Computed properties of CdHgZr2P3Cl3 (Cm)

This crystal was modelled from Cd2Ti2P3Cl3 (C2/m; itself made from Bi2Te3 by substitution) by replacing Ti by Zr, then replacing 50% of the Cd by Hg in an ordered pattern.

PBE+D3(BJ): plane-wave DFT (our DFT code), gave the structure
HSE06@PBE: hybrid DFT (GPAW), at the PBE+D3(BJ) geometry
GLLB-SC: DFT with a model potential (GPAW), at the PBE+D3(BJ) geometry

Computing times, on virtual CPUs of a shared Intel Xeon (Granite Rapids) server
Method | k-points | One run
PBE+D3(BJ) (our DFT code) | 6×4×6 | not given
GLLB-SC (GPAW) | 6×4×6 | 4.5 min on 2 CPUs
HSE06@PBE (GPAW) | 4×2×4 | 13 min on 2 CPUs
One run is the wall time to compute the 10-atom cell from scratch, at fixed geometry with those k-points, plus any analysis of its bands, orbitals and charges, which differs between methods.

A machine-learned potential finds that this structure, once disturbed, distorts and gains at least 11 meV per atom. Spin-orbit coupling is left out of the properties listed below, though the crystal holds Hg. The formation energy's elemental references include orthorhombic P.

Property | Method and value
Band gap (eV) | PBE+D3(BJ) gives 0.46, HSE06@PBE gives 1.11, GLLB-SC gives 0.93
Formation energy (eV/atom) | PBE+D3(BJ) gives −0.722
Volume per atom (Å³) | PBE+D3(BJ) gives 22.56
Harmonic-mean electron mass (m_e) | PBE+D3(BJ) gives 0.443

In PBE+D3(BJ) the gap is indirect; the conduction edge is mainly Hg s and Zr d.

At 0 K, PBE+D3(BJ) finds it unstable, with imaginary vibration at the zone centre (down to 33i cm⁻¹).

The crystal is monoclinic, Cm (No. 8), with a = 17.789 Å, b = 3.773 Å, c = 6.764 Å, β = 96.2°. Its sites are P 2a (0.9986, 0, 0.000), 2a (0.3156, 0, 0.157), 2a (0.6896, 0, 0.844); Cl 2a (0.1559, 0, 0.412), 2a (0.4988, 0, 0.509), 2a (0.8419, 0, 0.598); Zr 2a (0.9020, 0, 0.266), 2a (0.1009, 0, 0.738); Hg 2a (0.6008, 0, 0.108); Cd 2a (0.3959, 0, 0.868).